Relaxed structures from a DFT study of interstitial Si in Cu2O (Pn-3m)

They can include metastable forms and reference structures, such as a clean host or a free molecule. Learned potentials proposed many of the starting structures, and made any amorphous part.

A periodic cell (36 Cu, 18 O and 1 Si atoms, charge +1, atomic moments summing to 0.9 μB), relaxed in r2SCAN:
55
Lattice="0 -4.2466 -8.4931 -8.4931 0 4.2466 -4.2466 8.4931 0" pbc="T T T"
Cu -1.887 -1.116 -8.212
O -3.19 1.33 -7.419
Cu -3.695 -1.68 -6.722
Cu -6.161 -0.258 -6.401
Cu -4.288 2.313 -6.366
Cu -2.185 0.269 -6.251
Cu -6.632 4.047 -6.342
O -5.116 -1.437 -5.436
O -9.439 3.111 -5.415
O -1.125 -0.934 -5.29
O -5.348 3.31 -5.275
Cu -6.343 -2.313 -4.365
Cu -4.246 -0.203 -4.384
Cu -2.105 -2.102 -4.267
Cu -8.138 0.206 -4.256
Cu -2.236 2.158 -4.306
Cu -10.557 2.255 -4.262
Cu -8.45 4.165 -4.262
Cu -4.245 4.24 -4.152
Cu -6.318 2.268 -4.124
O -7.641 -3.109 -3.291
O -3.291 0.987 -3.349
O -7.297 5.194 -3.245
O -7.362 1.284 -2.991
Cu -8.539 6.162 -2.316
Cu -8.607 -1.973 -2.193
Cu -6.451 -0.053 -2.153
Cu -2.286 -0.145 -2.244
Cu -10.811 4.337 -2.191
Cu -4.235 2.028 -2.133
Cu -6.26 4.192 -2.086
Cu -8.571 2.287 -2.035
Cu -4.24 6.297 -2.05
O -5.567 -1.435 -1.359
O -9.719 3.339 -1.056
O -5.424 7.337 -1.132
O -5.171 3.159 -1.008
Si -2.744 1.178 -0.167
Cu -0.292 0.094 -0.071
Cu -10.78 6.146 -0.092
Cu -4.723 -0.496 -0.038
Cu -8.514 0.038 0.016
Cu -6.333 2.106 -0.031
Cu -8.461 4.188 0.008
Cu -4.163 4.356 0.03
Cu -6.323 6.177 -0.027
O -7.353 0.996 1.03
O -3.699 0.567 1.086
O -7.268 5.094 1.104
O -11.653 5.198 1.211
Cu -6.388 -0.167 2.07
Cu -8.258 2.159 2.101
Cu -10.347 4.287 2.1
Cu -8.368 6.195 2.104
O -9.118 3.395 3.112

A periodic cell (36 Cu, 18 O and 1 Si atoms), relaxed in r2SCAN:
55
Lattice="0 -4.2466 -8.4931 -8.4931 0 4.2466 -4.2466 8.4931 0" pbc="T T T"
O -3.002 -0.351 -7.263
Cu -4.367 2.504 -6.842
Si -2.49 1.138 -6.72
Cu -4.332 -2.269 -6.378
Cu -6.318 0.126 -6.394
Cu -6.363 4.292 -6.352
Cu -1.804 -1.107 -6.095
O -5.303 -1.037 -5.398
O -9.727 3.129 -5.331
O -5.217 3.273 -5.32
O -0.581 -1.482 -4.791
Cu -2.23 2.211 -4.411
Cu -6.342 -2.054 -4.291
Cu -8.435 0.026 -4.25
Cu -4.388 0.076 -4.274
Cu -6.349 2.203 -4.333
Cu -11.189 2.508 -4.299
Cu -8.601 4.153 -4.293
Cu -4.161 4.256 -4.142
Cu -1.967 -2.372 -3.943
O -7.357 -3.219 -3.3
O -3.399 1.274 -3.312
O -7.381 1.129 -3.235
O -7.541 5.141 -3.148
Cu -2.354 0.21 -2.26
Cu -6.391 -0.008 -2.188
Cu -10.527 4.249 -2.178
Cu -8.555 6.306 -2.152
Cu -8.444 2.126 -2.102
Cu -4.239 2.364 -2.09
Cu -4.276 6.503 -2.082
Cu -6.362 4.255 -2.032
Cu -8.137 -2.344 -1.891
O -1.245 -0.815 -1.261
O -5.377 -1.108 -1.117
O -9.441 3.285 -1.022
O -5.117 3.476 -0.92
Cu -4.315 -0.058 -0.059
Cu -2.138 1.988 -0.079
Cu -6.407 6.571 -0.063
Cu -6.221 2.358 0.02
Cu -8.419 4.387 0.03
Cu -4.367 4.996 0.007
Cu -8.286 0.025 0.133
Cu -10.549 6.306 0.075
O -3.241 0.955 1.018
O -7.324 1.294 1.025
O -7.369 5.478 1.085
O -11.634 5.345 1.224
Cu -6.362 0.107 2.088
Cu -8.427 2.262 2.116
Cu -10.548 4.263 2.211
Cu -8.566 6.375 2.151
O -9.527 3.169 3.261
Cu -8.628 0.205 4.094

A periodic cell (36 Cu, 18 O and 1 Si atoms, charge +2), relaxed in HSE06:
55
Lattice="0 -4.2466 -8.4931 -8.4931 0 4.2466 -4.2466 8.4931 0" pbc="T T T"
O -3.478 0.664 -6.976
Cu -6.364 4.291 -6.359
Cu -4.253 -2.177 -6.318
Cu -6.359 -0.078 -6.283
Cu -2.235 -0.405 -6.08
Cu -4.565 1.89 -6.064
O -9.33 3.458 -5.639
O -0.926 -1.285 -5.175
O -5.375 -1.199 -5.229
O -5.457 3.207 -5.183
Cu -8.616 0.04 -4.252
Cu -8.431 4.293 -4.282
Cu -6.436 -2.271 -4.205
Cu -4.362 -0.096 -4.162
Cu -2.133 2.154 -4.215
Cu -4.258 4.233 -4.248
Cu -2.08 -2.282 -4.13
Cu -6.528 2.136 -4.128
O -3.258 1.07 -3.263
O -7.462 -3.399 -3.197
O -7.604 1.042 -3.107
O -7.436 5.211 -3.053
Si -10.838 1.826 -3.047
Cu -4.206 6.371 -2.324
Cu -2.154 0.01 -2.239
Cu -8.451 -2.3 -2.113
Cu -6.41 0.038 -2.134
Cu -4.227 2.148 -2.129
Cu -10.603 4.191 -2.055
Cu -8.465 6.382 -2.099
Cu -8.535 2.139 -1.979
Cu -6.301 4.196 -2.034
O -5.28 7.41 -1.27
O -5.219 -0.93 -1.132
O -5.122 3.27 -0.986
O -9.505 3.271 -0.904
Cu -3.908 4.655 -0.467
Cu -4.143 0.117 -0.061
Cu -6.223 6.371 -0.086
Cu -10.499 6.451 -0.114
Cu -4.223 8.368 -0.128
Cu -8.446 -0.026 -0.017
Cu -6.29 2.248 -0.018
Cu -2.101 2.186 -0.045
Cu -8.343 4.326 0.061
O -7.47 1.2 0.927
O -11.58 5.348 0.89
O -3.108 1.155 1.06
O -7.191 5.337 1.076
Cu -6.282 0.205 1.895
Cu -10.593 4.293 2.003
Cu -8.274 6.514 1.958
Cu -8.516 2.186 2.057
O -9.591 3.24 3.101
Cu -10.649 6.439 3.298

A periodic cell (36 Cu, 18 O and 1 Si atoms, charge +1, net moment 1 μB), relaxed in HSE06:
55
Lattice="0 -4.2466 -8.4931 -8.4931 0 4.2466 -4.2466 8.4931 0" pbc="T T T"
O -3.588 1.656 -7.795
Si -2.447 1.132 -6.693
Cu -4.241 -2.32 -6.421
Cu -2.119 -0.987 -6.401
Cu -4.547 2.454 -6.41
Cu -6.236 -0.062 -6.337
Cu -6.403 4.235 -6.224
O -9.451 3.31 -5.507
O -5.254 -1.228 -5.327
O -0.832 -1.356 -5.059
O -5.352 3.311 -5.019
Cu -10.771 2.461 -4.595
Cu -4.252 -0.039 -4.351
Cu -6.374 -2.231 -4.283
Cu -8.464 4.244 -4.262
Cu -8.631 -0.071 -4.237
Cu -2.041 -2.299 -4.059
Cu -6.479 2.165 -4.129
Cu -4.145 4.326 -4.051
O -7.44 -3.313 -3.259
O -3.287 1.152 -3.349
O -7.654 1.093 -3.213
O -7.453 5.194 -3.061
Cu -2.238 0.081 -2.296
Cu -4.289 -2.132 -2.164
Cu -6.514 0.044 -2.236
Cu -4.215 2.21 -2.161
Cu -4.222 6.476 -2.193
Cu -8.616 2.221 -2.115
Cu -10.558 4.308 -2.095
Cu -8.345 -2.31 -2.029
Cu -6.263 4.294 -1.982
O -5.41 -1.024 -1.244
O -5.413 7.523 -1.248
O -5.059 3.34 -0.982
O -9.468 3.379 -0.941
Cu -0.09 0.055 -0.158
Cu -4.29 -0.081 -0.144
Cu -2.137 1.912 -0.061
Cu -10.658 2.244 -0.077
Cu -6.223 2.263 -0.075
Cu -6.351 6.461 -0.076
Cu -8.38 -0.017 -0.006
Cu -10.547 6.408 -0.029
Cu -8.321 4.362 0.095
Cu -3.806 3.798 0.393
O -7.355 1.201 0.893
O -3.188 0.832 1.008
O -7.186 5.361 1.137
O -11.499 5.399 1.181
Cu -6.3 0.102 1.926
Cu -8.444 2.124 2.038
Cu -8.364 6.397 2.077
Cu -10.516 4.217 2.164
O -9.561 3.024 3.173

A periodic cell (36 Cu, 18 O and 1 Si atoms), relaxed in HSE06:
55
Lattice="0 -4.2466 -8.4931 -8.4931 0 4.2466 -4.2466 8.4931 0" pbc="T T T"
O -0.434 -3.331 -7.536
O -3.16 1.041 -7.366
Cu -1.988 -0.015 -6.387
Cu -6.416 -0.013 -6.257
Cu -4.219 2.133 -6.346
Cu -4.358 -1.999 -6.195
Cu -6.47 4.278 -6.23
O -0.856 -1.127 -5.447
O -9.539 3.14 -5.326
O -5.275 3.196 -5.286
O -5.419 -1.005 -5.106
Cu -1.953 -2.188 -4.404
Cu -4.267 0.143 -4.258
Cu -8.446 4.208 -4.309
Cu -4.096 4.257 -4.326
Cu -8.389 -0.02 -4.179
Cu -10.64 2.136 -4.208
Cu -6.302 2.112 -4.202
Si -11.722 4.638 -3.825
Cu -6.058 -2.055 -3.688
O -3.144 1.227 -3.288
O -7.3 5.252 -3.331
O -7.28 0.99 -3.105
Cu -2.189 -0.146 -2.545
Cu -4.182 6.209 -2.357
Cu -8.394 2.099 -2.16
Cu -6.295 4.159 -2.221
Cu -8.232 6.368 -2.174
Cu -4.171 2.178 -2.092
Cu -7.819 -2.039 -1.982
Cu -6.13 0.012 -2.015
Cu -10.273 4.724 -2.044
O -5.639 6.982 -1.564
O -9.486 3.227 -1.208
O -4.893 -0.972 -1.013
O -5.289 3.172 -1.02
Cu -1.188 -0.226 -0.287
Cu -6.451 6.013 -0.208
Cu -8.422 -0.029 -0.066
Cu -10.55 2.224 -0.115
Cu -6.361 2.115 0.042
Cu -8.456 4.154 -0.003
Cu -4.212 4.229 0.044
Cu -10.316 6.45 -0.035
Cu -4.018 0.137 0.117
Cu -2.211 2.301 0.082
O -11.418 5.299 0.92
O -7.468 1.057 1.068
O -7.44 5.214 1.101
O -3.226 1.281 1.275
Cu -10.488 4.258 2.111
Cu -8.43 6.366 2.13
Cu -6.421 0 2.17
Cu -8.5 2.117 2.151
O -9.496 3.211 3.243

A periodic cell (36 Cu, 18 O and 1 Si atoms, charge -1, net moment 1 μB), relaxed in HSE06:
55
Lattice="0 -4.2466 -8.4931 -8.4931 0 4.2466 -4.2466 8.4931 0" pbc="T T T"
O -0.644 -3.298 -7.487
O -3.088 1.023 -7.364
Cu -1.947 -0.032 -6.363
Cu -4.022 2.362 -6.419
Cu -6.5 4.295 -6.259
Cu -4.38 -2.009 -6.177
Cu -6.335 -0.025 -6.237
O -0.83 -1.104 -5.363
O -9.561 3.084 -5.436
O -5.282 3.214 -5.296
O -5.417 -1.044 -5.04
Cu -1.992 -2.197 -4.408
Cu -8.489 4.143 -4.384
Cu -4.286 0.175 -4.295
Cu -10.535 2.014 -4.29
Cu -6.308 2.096 -4.253
Cu -4.106 4.287 -4.321
Cu -8.402 -0.097 -4.243
Cu -6.163 -2.305 -3.806
O -3.199 1.34 -3.386
Si -11.891 4.488 -3.443
O -7.365 5.212 -3.38
O -7.275 0.919 -3.19
Cu -2.283 -0.061 -2.639
Cu -4.213 6.265 -2.382
Cu -8.296 2.054 -2.172
Cu -6.324 4.175 -2.243
Cu -8.311 6.317 -2.228
Cu -6.131 -0.048 -2.096
Cu -4.212 2.249 -2.139
Cu -7.83 -2.063 -1.933
Cu -10.372 4.623 -1.807
O -5.699 7.074 -1.69
O -4.913 -0.997 -1.054
O -9.27 3.208 -1.141
O -5.303 3.224 -1.017
Cu -1.114 -0.084 -0.477
Cu -6.408 6.14 -0.26
Cu -10.451 2.259 -0.118
Cu -8.327 -0.025 -0.007
Cu -2.24 2.292 0.034
Cu -8.275 4.188 0.037
Cu -4.185 4.252 0.047
Cu -10.296 6.457 -0.006
Cu -4.051 0.145 0.054
Cu -6.284 2.086 0.073
O -11.428 5.336 0.952
O -7.295 0.972 1.131
O -7.259 5.283 1.105
O -3.298 1.292 1.231
Cu -8.447 2.058 2.099
Cu -10.48 4.261 2.09
Cu -8.38 6.37 2.072
Cu -6.905 0.144 2.906
O -9.502 3.148 3.159

A periodic cell (36 Cu, 18 O and 1 Si atoms, charge +1, net moment 1 μB), relaxed in DD-RSH-CAM:
55
Lattice="0 -4.2466 -8.4931 -8.4931 0 4.2466 -4.2466 8.4931 0" pbc="T T T"
O -3.516 1.74 -7.721
Si -2.409 1.083 -6.674
Cu -4.293 -2.289 -6.424
Cu -2.139 -1.076 -6.4
Cu -6.263 -0.036 -6.362
Cu -4.53 2.512 -6.39
Cu -6.433 4.283 -6.248
O -9.433 3.335 -5.524
O -5.29 -1.186 -5.335
O -0.813 -1.406 -5.05
O -5.401 3.349 -5.038
Cu -10.722 2.49 -4.57
Cu -4.246 -0.02 -4.366
Cu -6.373 -2.214 -4.293
Cu -8.468 4.27 -4.27
Cu -8.601 -0.055 -4.212
Cu -2.046 -2.308 -4.055
Cu -6.473 2.186 -4.119
Cu -4.179 4.325 -4.059
O -7.425 -3.295 -3.27
O -3.25 1.146 -3.343
O -7.592 1.088 -3.177
O -7.469 5.209 -3.055
Cu -2.199 0.05 -2.307
Cu -6.471 0.041 -2.181
Cu -4.213 2.181 -2.167
Cu -4.211 6.433 -2.167
Cu -4.293 -2.137 -2.14
Cu -8.609 2.197 -2.127
Cu -10.54 4.317 -2.118
Cu -8.343 -2.328 -2.038
Cu -6.29 4.263 -2.005
O -5.395 -1.051 -1.192
O -5.386 7.496 -1.246
O -5.103 3.288 -1.01
O -9.473 3.351 -0.963
Cu -0.074 0.054 -0.164
Cu -4.295 -0.055 -0.128
Cu -2.124 1.93 -0.087
Cu -10.657 2.204 -0.124
Cu -6.26 2.229 -0.08
Cu -6.327 6.444 -0.078
Cu -8.407 -0.043 -0.004
Cu -10.556 6.393 0.011
Cu -8.339 4.347 0.082
Cu -3.827 3.831 0.351
O -7.399 1.183 0.895
O -3.21 0.902 0.991
O -7.216 5.372 1.112
O -11.514 5.354 1.191
Cu -6.303 0.115 1.921
Cu -8.461 2.131 2.028
Cu -8.359 6.424 2.059
Cu -10.53 4.21 2.195
O -9.537 3.043 3.175

A periodic cell (36 Cu, 18 O and 1 Si atoms), relaxed in DD-RSH-CAM:
55
Lattice="0 -4.2466 -8.4931 -8.4931 0 4.2466 -4.2466 8.4931 0" pbc="T T T"
O -0.425 -3.341 -7.554
O -3.156 1.04 -7.385
Cu -2.012 -0.01 -6.37
Cu -4.2 2.144 -6.372
Cu -6.391 -0.033 -6.267
Cu -4.32 -2.013 -6.21
Cu -6.436 4.287 -6.228
O -0.883 -1.088 -5.391
O -9.52 3.124 -5.331
O -5.247 3.188 -5.294
O -5.379 -1.016 -5.128
Cu -1.987 -2.176 -4.387
Cu -4.25 0.141 -4.278
Cu -8.449 4.199 -4.309
Cu -4.087 4.255 -4.326
Cu -8.383 -0.034 -4.181
Cu -10.607 2.104 -4.224
Cu -6.288 2.11 -4.218
Si -11.726 4.635 -3.827
Cu -6.052 -2.037 -3.689
O -3.157 1.239 -3.3
O -7.333 5.255 -3.326
O -7.283 0.999 -3.125
Cu -2.216 -0.125 -2.531
Cu -4.217 6.212 -2.349
Cu -8.387 2.098 -2.159
Cu -6.304 4.175 -2.228
Cu -8.242 6.385 -2.16
Cu -4.183 2.199 -2.12
Cu -7.868 -2.02 -1.972
Cu -6.142 0.035 -2.026
Cu -10.264 4.729 -2.027
O -5.691 6.976 -1.569
O -9.469 3.218 -1.198
O -4.945 -0.971 -1.012
O -5.286 3.189 -1.038
Cu -1.183 -0.247 -0.294
Cu -6.473 6.01 -0.193
Cu -10.542 2.219 -0.118
Cu -8.426 0.003 -0.028
Cu -6.34 2.124 0.036
Cu -8.451 4.142 0.004
Cu -4.213 4.237 0.03
Cu -10.339 6.452 -0.007
Cu -4.065 0.131 0.114
Cu -2.185 2.293 0.096
O -11.44 5.303 0.943
O -7.435 1.071 1.083
O -7.441 5.188 1.114
O -3.217 1.247 1.252
Cu -6.375 -0.01 2.146
Cu -10.489 4.259 2.117
Cu -8.432 6.332 2.137
Cu -8.474 2.111 2.175
O -9.489 3.206 3.24

A periodic cell (36 Cu, 18 O and 1 Si atoms, charge -1, net moment 1 μB), relaxed in DD-RSH-CAM:
55
Lattice="0 -4.2466 -8.4931 -8.4931 0 4.2466 -4.2466 8.4931 0" pbc="T T T"
O -0.637 -3.28 -7.499
O -3.086 1.045 -7.359
Cu -1.956 -0.023 -6.355
Cu -4.036 2.339 -6.42
Cu -6.466 4.301 -6.268
Cu -4.391 -2.019 -6.18
Cu -6.337 -0.016 -6.249
O -9.523 3.08 -5.428
O -0.853 -1.083 -5.336
O -5.249 3.185 -5.298
O -5.422 -1.037 -5.058
Cu -1.998 -2.202 -4.402
Cu -8.466 4.127 -4.375
Cu -4.304 0.175 -4.302
Cu -10.51 2.021 -4.287
Cu -6.309 2.096 -4.255
Cu -4.107 4.292 -4.303
Cu -8.406 -0.091 -4.245
Cu -6.166 -2.344 -3.853
O -3.217 1.334 -3.395
Si -11.907 4.467 -3.428
O -7.362 5.199 -3.381
O -7.269 0.914 -3.195
Cu -2.29 -0.06 -2.651
Cu -4.215 6.281 -2.375
Cu -8.282 2.039 -2.164
Cu -6.314 4.175 -2.24
Cu -8.306 6.317 -2.236
Cu -6.13 -0.051 -2.1
Cu -4.205 2.248 -2.135
Cu -7.859 -2.065 -1.921
Cu -10.372 4.588 -1.791
O -5.709 7.083 -1.695
O -4.917 -1.004 -1.062
O -9.245 3.172 -1.114
O -5.282 3.234 -1.015
Cu -1.148 -0.062 -0.487
Cu -6.407 6.148 -0.266
Cu -10.44 2.238 -0.1
Cu -8.331 -0.017 -0.004
Cu -8.271 4.184 0.04
Cu -4.176 4.265 0.049
Cu -10.299 6.47 0.006
Cu -4.084 0.145 0.066
Cu -6.278 2.092 0.057
Cu -2.226 2.297 0.058
O -11.428 5.351 0.965
O -7.32 1.003 1.112
O -7.259 5.29 1.094
O -3.311 1.288 1.229
Cu -8.456 2.075 2.102
Cu -10.485 4.279 2.1
Cu -8.377 6.36 2.063
Cu -6.888 0.132 2.871
O -9.511 3.163 3.156

A periodic cell (36 Cu and 18 O atoms), relaxed in HSE06:
54
Lattice="0 -4.2466 -8.4931 -8.4931 0 4.2466 -4.2466 8.4931 0" pbc="T T T"
O -3.145 1.085 -7.425
Cu -4.236 -2.132 -6.374
Cu -6.347 -0.009 -6.375
Cu -2.12 -0.005 -6.366
Cu -4.233 2.118 -6.364
Cu -6.357 4.231 -6.371
O -9.558 3.185 -5.354
O -5.317 -1.094 -5.308
O -1.073 -1.089 -5.302
O -5.312 3.155 -5.306
Cu -8.498 -0.014 -4.256
Cu -4.252 -0.015 -4.263
Cu -10.597 2.133 -4.268
Cu -8.497 4.222 -4.263
Cu -4.239 4.233 -4.264
Cu -6.384 -2.151 -4.243
Cu -2.138 -2.154 -4.248
Cu -6.377 2.092 -4.245
O -7.445 -3.208 -3.179
O -7.447 1.044 -3.178
O -3.186 1.059 -3.214
O -7.429 5.262 -3.184
Cu -2.118 -0.004 -2.158
Cu -4.227 6.369 -2.152
Cu -8.508 -2.145 -2.126
Cu -6.362 -0.006 -2.134
Cu -8.488 2.122 -2.115
Cu -4.225 2.125 -2.135
Cu -10.61 4.241 -2.121
Cu -6.343 4.231 -2.121
Cu -8.475 6.352 -2.135
O -5.278 -1.056 -1.084
O -9.532 3.201 -1.055
O -5.26 3.196 -1.056
O -5.296 7.431 -1.1
Cu -8.499 -0.006 -0.018
Cu -4.219 0.007 -0.016
Cu -10.605 2.129 -0.012
Cu -6.34 2.128 -0.017
Cu -2.11 2.121 -0.013
Cu -8.459 4.257 0.003
Cu -4.201 4.263 0.005
Cu -10.594 6.375 -0.026
Cu -6.344 6.375 -0.017
O -7.423 1.067 1.023
O -11.662 5.31 1.029
O -3.161 1.061 1.062
O -7.393 5.318 1.062
Cu -6.381 -0.003 2.088
Cu -8.483 2.12 2.095
Cu -10.605 4.251 2.1
Cu -8.482 6.365 2.106
O -9.549 3.177 3.157
Cu -8.489 -0.01 4.22

A periodic cell (36 Cu and 18 O atoms), relaxed in DD-RSH-CAM:
54
Lattice="0 -4.2466 -8.4931 -8.4931 0 4.2466 -4.2466 8.4931 0" pbc="T T T"
O -3.13 1.1 -7.416
Cu -4.236 -2.097 -6.375
Cu -2.104 0.01 -6.35
Cu -4.229 2.137 -6.374
Cu -6.371 4.259 -6.384
O -9.562 3.214 -5.355
O -1.073 -1.084 -5.283
O -5.305 -1.045 -5.314
O -5.326 3.182 -5.325
Cu -6.369 -2.104 -4.253
Cu -10.593 2.157 -4.263
Cu -4.258 4.247 -4.268
Cu -8.51 4.257 -4.265
Cu -2.146 -2.138 -4.229
Cu -8.486 0.028 -4.243
Cu -4.247 0.011 -4.242
Cu -6.38 2.131 -4.248
Cu -2.134 2.131 -4.24
O -7.43 -3.163 -3.192
O -7.436 1.087 -3.164
O -3.188 1.068 -3.173
O -7.459 5.297 -3.169
Cu -8.5 -2.122 -2.117
Cu -4.255 -2.113 -2.114
Cu -6.369 0.026 -2.111
Cu -2.112 0.009 -2.125
Cu -8.505 2.144 -2.108
Cu -4.231 2.151 -2.116
Cu -10.625 4.263 -2.125
Cu -6.365 4.264 -2.114
Cu -4.232 6.378 -2.141
O -5.302 -1.034 -1.056
O -9.573 3.203 -1.053
O -5.271 3.233 -1.057
O -5.287 7.44 -1.077
Cu -8.5 0.01 -0.006
Cu -4.234 0.032 -0.002
Cu -6.352 2.168 -0.016
Cu -2.105 2.157 -0.009
Cu -8.492 4.261 -0.002
Cu -4.199 4.291 0.015
Cu -10.616 6.386 -0.01
Cu -6.351 6.382 -0.013
O -7.435 1.104 1.024
O -11.681 5.311 1.036
O -7.416 5.323 1.048
O -3.168 1.098 1.054
Cu -6.384 0.035 2.079
Cu -8.485 2.157 2.102
Cu -10.608 4.268 2.107
Cu -6.36 4.265 2.114
Cu -8.487 6.383 2.094
O -9.538 3.217 3.173
Cu -8.479 0.017 4.23

A periodic cell (36 Cu, 18 O and 1 Si atoms, charge +2), relaxed in HSE06:
55
Lattice="0 -4.2466 -8.4931 -8.4931 0 4.2466 -4.2466 8.4931 0" pbc="T T T"
O -3.19 0.913 -6.958
Cu -4.201 -2.09 -6.401
Cu -6.319 -0.046 -6.362
Cu -6.396 4.318 -6.432
Cu -4.449 1.99 -6.097
Cu -2.133 -0.303 -6.012
O -9.262 3.542 -5.796
O -5.281 -1.095 -5.295
O -5.505 3.216 -5.269
O -0.957 -1.359 -5.102
Cu -8.449 4.332 -4.373
Cu -6.356 -2.157 -4.262
Cu -4.334 4.186 -4.253
Cu -8.521 0.072 -4.212
Cu -6.506 2.155 -4.161
Cu -2.157 -2.312 -4.083
Cu -4.298 -0.066 -4.142
Cu -2.197 2.068 -4.098
Si -10.597 1.999 -3.303
O -7.4 -3.256 -3.236
O -3.245 0.983 -3.071
O -7.51 1.077 -3.071
O -7.551 5.188 -3.038
Cu -4.284 6.263 -2.241
Cu -8.446 -2.275 -2.091
Cu -2.12 -0.074 -2.086
Cu -6.396 0.015 -2.076
Cu -4.241 2.134 -2.052
Cu -10.655 4.194 -2.105
Cu -8.558 6.343 -2.053
Cu -8.551 2.102 -1.976
Cu -6.37 4.21 -2.041
O -5.23 7.352 -1.121
O -5.309 -1.02 -1.033
O -9.675 3.14 -0.956
O -5.159 3.318 -1.001
Cu -3.903 4.524 -0.25
Cu -4.184 0.086 -0.074
Cu -6.331 2.272 -0.06
Cu -8.485 -0.071 0.02
Cu -2.057 2.225 -0.04
Cu -8.497 4.217 -0.009
Cu -6.255 6.29 -0.036
Cu -10.601 6.35 -0.039
O -7.519 1.224 0.876
O -3.124 1.177 0.974
O -11.667 5.232 0.963
O -7.318 5.216 0.997
Cu -6.275 0.281 1.822
Cu -8.272 6.501 1.869
Cu -8.5 2.204 2.062
Cu -10.616 4.202 2.05
Cu -10.609 6.466 3.044
O -9.501 3.271 3.154
Cu -12.661 8.406 4.177

A periodic cell (36 Cu, 18 O and 1 Si atoms), relaxed in HSE06:
55
Lattice="0 -4.2466 -8.4931 -8.4931 0 4.2466 -4.2466 8.4931 0" pbc="T T T"
O -2.957 -0.327 -7.231
Cu -4.369 2.511 -6.848
Si -2.501 1.158 -6.711
Cu -4.315 -2.23 -6.379
Cu -6.315 0.128 -6.391
Cu -6.377 4.267 -6.354
Cu -1.767 -1.072 -6.066
O -5.307 -1.025 -5.38
O -9.704 3.185 -5.334
O -5.232 3.254 -5.328
O -0.57 -1.564 -4.803
Cu -6.343 -2.085 -4.311
Cu -4.338 0.109 -4.325
Cu -6.341 2.209 -4.292
Cu -11.151 2.506 -4.321
Cu -8.603 4.191 -4.257
Cu -8.467 0.035 -4.228
Cu -4.153 4.225 -4.165
Cu -1.996 -2.404 -3.964
O -7.348 -3.27 -3.331
O -3.376 1.276 -3.301
O -7.414 1.147 -3.227
O -7.575 5.184 -3.105
Cu -2.314 0.196 -2.293
Cu -6.416 0.04 -2.164
Cu -10.52 4.236 -2.173
Cu -4.346 -2.139 -2.121
Cu -8.447 2.167 -2.09
Cu -4.275 2.336 -2.091
Cu -4.271 6.461 -2.122
Cu -6.394 4.279 -2.012
Cu -8.152 -2.39 -1.943
O -1.23 -0.858 -1.294
O -5.415 -1.061 -1.095
O -9.431 3.316 -0.993
O -5.16 3.456 -0.936
Cu -4.325 -0.022 -0.052
Cu -10.664 2.231 -0.091
Cu -6.41 6.551 -0.094
Cu -2.125 1.996 -0.045
Cu -6.261 2.345 0.01
Cu -4.322 4.94 -0.012
Cu -8.332 -0.017 0.118
Cu -8.405 4.417 0.053
Cu -10.575 6.336 0.086
O -3.232 0.957 1.034
O -7.365 1.263 0.999
O -7.354 5.505 1.107
O -11.622 5.301 1.206
Cu -6.38 0.115 2.071
Cu -8.445 2.236 2.107
Cu -8.547 6.439 2.143
Cu -10.561 4.253 2.243
O -9.517 3.159 3.267
Cu -8.623 0.179 4.051

A periodic cell (36 Cu, 18 O and 1 Si atoms, charge +2), relaxed in DD-RSH-CAM:
55
Lattice="0 -4.2466 -8.4931 -8.4931 0 4.2466 -4.2466 8.4931 0" pbc="T T T"
O -3.17 0.941 -6.941
Cu -4.199 -2.076 -6.412
Cu -6.316 -0.048 -6.374
Cu -6.397 4.328 -6.43
Cu -4.448 2.006 -6.092
Cu -2.126 -0.3 -6.008
O -9.241 3.559 -5.822
O -5.277 -1.086 -5.299
O -5.509 3.224 -5.262
O -0.957 -1.363 -5.1
Cu -8.448 4.335 -4.381
Cu -6.351 -2.153 -4.266
Cu -8.521 0.071 -4.208
Cu -6.508 2.157 -4.157
Cu -4.337 4.192 -4.245
Cu -2.162 -2.31 -4.08
Cu -4.293 -0.068 -4.142
Cu -2.198 2.058 -4.106
Si -10.594 1.996 -3.297
O -7.391 -3.26 -3.236
O -3.241 0.974 -3.07
O -7.516 1.079 -3.065
O -7.561 5.191 -3.04
Cu -4.287 6.26 -2.231
Cu -8.443 -2.274 -2.092
Cu -2.114 -0.081 -2.077
Cu -6.399 0.012 -2.069
Cu -4.244 2.123 -2.058
Cu -10.645 4.207 -2.108
Cu -8.539 2.106 -1.974
Cu -6.379 4.211 -2.048
Cu -8.562 6.343 -2.047
O -5.221 7.342 -1.108
O -5.315 -1.027 -1.023
O -9.685 3.128 -0.983
O -5.177 3.303 -1.021
Cu -3.926 4.495 -0.216
Cu -4.187 0.088 -0.071
Cu -6.341 2.265 -0.066
Cu -8.488 -0.077 0.026
Cu -2.057 2.228 -0.042
Cu -8.51 4.211 -0.015
Cu -10.608 6.347 -0.026
Cu -6.256 6.281 -0.035
O -7.527 1.222 0.877
O -3.121 1.188 0.969
O -11.669 5.228 0.988
O -7.322 5.208 0.99
Cu -6.269 0.29 1.812
Cu -8.259 6.504 1.858
Cu -8.505 2.205 2.062
Cu -10.618 4.192 2.054
Cu -10.592 6.478 3.003
O -9.505 3.276 3.157
Cu -12.656 8.401 4.187
